Relaxed structures: SiS2

The amount of Rh in SiS2 was varied, by putting it in place of one Si atom in cells of 48, 30 and 12 atoms. In each cell the atoms and the lattice relaxed.

SiS2 (Ibam), relaxed in rVV10:
{"group": "Ibam", "cell": {"a": 5.486, "b": 9.525, "c": 5.593}, "sites": [["S", "8j", 0.2151, 0.1197, 0.5], ["Si", "4a", 0, 0, 0.25]]}

Rh substituting for Si in SiS2 (Ibam), 6.25% Rh, spin-polarized, relaxed in rVV10:
48
Lattice="-0.0022 9.5445 -5.6704 0.0031 9.5447 5.6709 10.8619 0.0004 -5.6647" pbc="T T T"
Si 10.855 9.55 -10.122
S 9.705 8.431 -8.737
Si 5.449 9.545 -7.053
Rh 10.856 9.533 -7.128
S 6.976 3.645 -5.77
S 9.318 5.921 -5.765
S 7.004 13.157 -5.761
S 9.33 15.446 -5.775
S 6.626 8.431 -5.623
S 4.269 10.689 -5.647
S 9.722 10.652 -5.525
Si 8.153 4.774 -4.35
Si 8.169 14.312 -4.35
Si 2.711 4.776 -4.177
Si 5.433 9.562 -4.218
Si 2.699 14.312 -4.178
S 1.136 10.658 -3.058
S 9.325 3.627 -2.942
S 6.98 5.898 -2.923
S 9.335 13.184 -2.924
S 6.999 15.462 -2.939
S 6.627 1.115 -2.815
S 3.886 3.646 -2.756
S 1.548 5.926 -2.764
S 4.241 8.432 -2.81
S 9.673 8.37 -2.791
S 6.597 10.692 -2.791
S 3.858 13.153 -2.764
S 1.538 15.448 -2.755
S 4.281 17.936 -2.785
Si 8.161 4.759 -1.516
Si 8.159 14.323 -1.513
Si 5.42 9.549 -1.383
Si 2.71 4.785 -1.344
Si 2.706 14.306 -1.341
S 9.671 10.719 -0.134
S 1.202 17.923 -0.122
S 6.603 8.402 0.017
S 1.534 3.643 0.064
S 3.873 5.92 0.084
S 1.148 8.42 0.135
S 4.243 10.657 0.053
S 1.541 13.174 0.085
S 3.889 15.444 0.068
Si 0.009 9.538 1.53
Si 5.44 9.523 1.453
S 1.21 10.708 2.871
Si 0.01 9.542 4.206

Rh substituting for Si in SiS2 (Ibam), 10% Rh, spin-polarized, relaxed in rVV10:
{"group": "C2", "cell": {"a": 17.416, "b": 9.558, "c": 11.941, "beta": 132.1}, "sites": [["Rh", "2a", 0, 0.2946, 0], ["S", "4c", 0.028, 0.9202, 0.1813], ["S", "4c", 0.0496, 0.6755, 0.7212], ["S", "4c", 0.0577, 0.1843, 0.6968], ["S", "4c", 0.0782, 0.4114, 0.2177], ["S", "4c", 0.1372, 0.4223, 0.5965], ["S", "4c", 0.1412, 0.9191, 0.5713], ["S", "4c", 0.155, 0.1857, 0.1276], ["S", "4c", 0.1688, 0.6804, 0.1136], ["S", "4c", 0.2247, 0.682, 0.4753], ["S", "4c", 0.2446, 0.9201, 0.0091], ["Si", "2b", 0, 0.303, 0.5], ["Si", "4c", 0.0864, 0.7991, 0.3769], ["Si", "4c", 0.1085, 0.7989, 0.9157], ["Si", "4c", 0.1954, 0.3021, 0.7926], ["Si", "4c", 0.2203, 0.3004, 0.3287]]}

Rh substituting for Si in SiS2 (Ibam), 25% Rh, spin-polarized, relaxed in rVV10:
12
Lattice="2.4581 4.7486 2.7677 2.4581 -4.7486 2.7677 5.6468 0 -6.3712" pbc="T T T"
Si 5.535 -0.004 -5.064
S 4.352 -1.06 -3.615
S 6.549 1.102 -3.526
Rh 5.373 0.028 -1.906
S 9.362 1.116 -1.019
S 4.197 1.102 -0.286
S 6.394 -1.06 -0.198
S 3.842 -3.632 -0.026
Si 5.211 -0.004 1.252
S 3.942 -1.162 2.568
S 3.615 3.587 2.759
Si 5.007 -0.015 4.047
